Relaxed structures: CaPdRhGe2

In CaPdRhGe2, every Ca atom was replaced by Sr or Y. Each began in the structure of CaPdRhGe2, and the atoms and the lattice relaxed within its symmetry.

CaPdRhGe2 (I-4m2), relaxed in LDA (Quantum ESPRESSO):
{"group": "I-4m2", "cell": {"a": 4.087, "c": 10.345}, "sites": [["Ca", "2a", 0, 0, 0], ["Ge", "4e", 0, 0, 0.3793], ["Pd", "2c", 0, 0.5, 0.25], ["Rh", "2d", 0, 0.5, 0.75]]}

CaPdRhGe2 (I-4m2), relaxed in LAK (VASP):
{"group": "I-4m2", "cell": {"a": 4.239, "c": 10.566}, "sites": [["Ca", "2a", 0, 0, 0], ["Ge", "4e", 0, 0, 0.3785], ["Pd", "2c", 0, 0.5, 0.25], ["Rh", "2d", 0, 0.5, 0.75]]}

CaPdRhGe2 (I-4m2), relaxed in MS-B86bl (VASP):
{"group": "I-4m2", "cell": {"a": 4.181, "c": 10.461}, "sites": [["Ca", "2a", 0, 0, 0], ["Ge", "4e", 0, 0, 0.3765], ["Pd", "2c", 0, 0.5, 0.25], ["Rh", "2d", 0, 0.5, 0.75]]}

SrPdRhGe2 (I-4m2), relaxed in LDA (Quantum ESPRESSO):
{"group": "I-4m2", "cell": {"a": 4.174, "c": 10.508}, "sites": [["Ge", "4e", 0, 0, 0.3736], ["Pd", "2c", 0, 0.5, 0.25], ["Rh", "2d", 0, 0.5, 0.75], ["Sr", "2a", 0, 0, 0]]}

SrPdRhGe2 (I-4m2), relaxed in LAK (VASP):
{"group": "I-4m2", "cell": {"a": 4.362, "c": 10.683}, "sites": [["Ge", "4e", 0, 0, 0.3703], ["Pd", "2c", 0, 0.5, 0.25], ["Rh", "2d", 0, 0.5, 0.75], ["Sr", "2a", 0, 0, 0]]}

SrPdRhGe2 (I-4m2), relaxed in MS-B86bl (VASP):
{"group": "I-4m2", "cell": {"a": 4.288, "c": 10.647}, "sites": [["Ge", "4e", 0, 0, 0.3677], ["Pd", "2c", 0, 0.5, 0.25], ["Rh", "2d", 0, 0.5, 0.75], ["Sr", "2a", 0, 0, 0]]}

SrPdRhGe2 (I-4m2), relaxed in HSE06 (our DFT code):
{"group": "I-4m2", "cell": {"a": 4.297, "c": 10.502}, "sites": [["Ge", "4e", 0, 0, 0.3683], ["Pd", "2c", 0, 0.5, 0.25], ["Rh", "2d", 0, 0.5, 0.75], ["Sr", "2a", 0, 0, 0]]}

YPdRhGe2 (I-4m2), relaxed in PBEsol (our DFT code):
{"group": "I-4m2", "cell": {"a": 4.091, "c": 10.356}, "sites": [["Ge", "4e", 0, 0, 0.3825], ["Pd", "2c", 0, 0.5, 0.25], ["Rh", "2d", 0, 0.5, 0.75], ["Y", "2a", 0, 0, 0]]}

YPdRhGe2 (I-4m2), relaxed in LDA (Quantum ESPRESSO):
{"group": "I-4m2", "cell": {"a": 4.052, "c": 10.284}, "sites": [["Ge", "4e", 0, 0, 0.383], ["Pd", "2c", 0, 0.5, 0.25], ["Rh", "2d", 0, 0.5, 0.75], ["Y", "2a", 0, 0, 0]]}

YPdRhGe2 (I-4m2), relaxed in LAK (VASP):
{"group": "I-4m2", "cell": {"a": 4.202, "c": 10.451}, "sites": [["Ge", "4e", 0, 0, 0.382], ["Pd", "2c", 0, 0.5, 0.25], ["Rh", "2d", 0, 0.5, 0.75], ["Y", "2a", 0, 0, 0]]}

YPdRhGe2 (I-4m2), relaxed in MS-B86bl (VASP):
{"group": "I-4m2", "cell": {"a": 4.142, "c": 10.327}, "sites": [["Ge", "4e", 0, 0, 0.3809], ["Pd", "2c", 0, 0.5, 0.25], ["Rh", "2d", 0, 0.5, 0.75], ["Y", "2a", 0, 0, 0]]}

YPdRhGe2 (I-4m2), relaxed in HSE06 (our DFT code):
{"group": "I-4m2", "cell": {"a": 4.143, "c": 10.272}, "sites": [["Ge", "4e", 0, 0, 0.3808], ["Pd", "2c", 0, 0.5, 0.25], ["Rh", "2d", 0, 0.5, 0.75], ["Y", "2a", 0, 0, 0]]}

SrPdRhGe2 (I-4m2), held on the lattice of CaPdRhGe2, relaxed in r2SCAN (our DFT code):
{"group": "I-4m2", "cell": {"a": 4.173, "c": 10.437}, "sites": [["Ge", "4e", 0, 0, 0.3752], ["Pd", "2c", 0, 0.5, 0.25], ["Rh", "2d", 0, 0.5, 0.75], ["Sr", "2a", 0, 0, 0]]}

SrPdRhGe2 (I-4m2), held on the lattice of CaPdRhGe2, relaxed in PBEsol (our DFT code):
{"group": "I-4m2", "cell": {"a": 4.134, "c": 10.426}, "sites": [["Ge", "4e", 0, 0, 0.3766], ["Pd", "2c", 0, 0.5, 0.25], ["Rh", "2d", 0, 0.5, 0.75], ["Sr", "2a", 0, 0, 0]]}

SrPdRhGe2 (I-4m2), held on the lattice of CaPdRhGe2, relaxed in LDA (Quantum ESPRESSO):
{"group": "I-4m2", "cell": {"a": 4.087, "c": 10.345}, "sites": [["Ge", "4e", 0, 0, 0.3775], ["Pd", "2c", 0, 0.5, 0.25], ["Rh", "2d", 0, 0.5, 0.75], ["Sr", "2a", 0, 0, 0]]}

SrPdRhGe2 (I-4m2), held on the lattice of CaPdRhGe2, relaxed in LAK (VASP):
{"group": "I-4m2", "cell": {"a": 4.24, "c": 10.562}, "sites": [["Ge", "4e", 0, 0, 0.3759], ["Pd", "2c", 0, 0.5, 0.25], ["Rh", "2d", 0, 0.5, 0.75], ["Sr", "2a", 0, 0, 0]]}

SrPdRhGe2 (I-4m2), held on the lattice of CaPdRhGe2, relaxed in MS-B86bl (VASP):
{"group": "I-4m2", "cell": {"a": 4.182, "c": 10.46}, "sites": [["Ge", "4e", 0, 0, 0.3749], ["Pd", "2c", 0, 0.5, 0.25], ["Rh", "2d", 0, 0.5, 0.75], ["Sr", "2a", 0, 0, 0]]}

SrPdRhGe2 (I-4m2), held on the lattice of CaPdRhGe2, relaxed in HSE06 (our DFT code):
{"group": "I-4m2", "cell": {"a": 4.176, "c": 10.398}, "sites": [["Ge", "4e", 0, 0, 0.3747], ["Pd", "2c", 0, 0.5, 0.25], ["Rh", "2d", 0, 0.5, 0.75], ["Sr", "2a", 0, 0, 0]]}
